Computed properties of CdSc2InN (P4/mmm)

This crystal was built from MgSc2InN (P4/mmm) by replacing Mg by Cd.

How was it computed?
The DFT code relaxed the cell in PBEsol, with the DFT code's soft PAW datasets, plane waves to 420 eV, Gaussian smearing of 0.1 eV. A copy was also relaxed with the hybrid HSE06.

Computing times, on virtual CPUs of a shared AMD EPYC server
Method | k-points | One run
PBEsol | 9×9×9 | 19 s on 1 CPU
r2SCAN | 9×9×9 | 34 s on 1 CPU
HSE06 | 7×7×7 | 38 s on 4 CPUs
One run is the wall time to compute the 5-atom cell from scratch, at fixed geometry with those k-points, plus any analysis of its bands, orbitals and charges, which differs between methods.

The plasma energy is the unscreened one, from the bands' slopes on the Fermi surface, which was sampled on a fine grid of its own, and not on the k-mesh. It is not the plasmon's energy, which is shifted by transitions between bands. Among metals that have been measured, Drude fits to optical data mostly come within 10% of such values for simple and noble metals. They are up to about 40% lower for transition metals and their compounds, and lower still for strongly correlated ones. The mean over directions is a root mean square. The resistivity is only the part that phonons cause in a perfect, ordered crystal, by the Boltzmann equation with harmonic phonons and no thermal expansion. In tests, half of 74 compounds measured 1.1 to 2 times r2SCAN's value, or 1.2 to 2.1 times PBEsol's, in part from their defects. A quarter measured more, carbides often several times as much, and a few about a third less than was computed. The mean over directions is the inverse of the mean conductivity, and is near a polycrystal's value. HSE06 tends to make a metal's bands too wide and its moments too large, so a GGA is often nearer to measurement.

Where are the atoms?
The crystal is tetragonal (P4/mmm). Its primitive cell in fractional coordinates:
a, b, c = 4.345, 4.345, 4.694 Å; α, β, γ = 90°, 90°, 90°
N 0 0 0.5
Cd 0 0 0
Sc 0 0.5 0.5
Sc 0.5 0 0.5
In 0.5 0.5 0

What does the calculation predict?
Property | PBEsol | HSE06
Formation energy (eV/atom) | −0.755 | −0.750
Volume per atom (Å³) | 17.72 | 18.26
Resistivity from phonons at 300 K (mean over directions), in μΩ cm | 25.6 | n/a
Drude plasma energy (mean over directions), in eV | 4.05 | n/a

It has no band gap in PBEsol, and the states at the Fermi level are mainly Sc d. It has none in HSE06 either.

What is known of its stability?
At 0 K, PBEsol finds no imaginary vibration in a supercell of 135 atoms.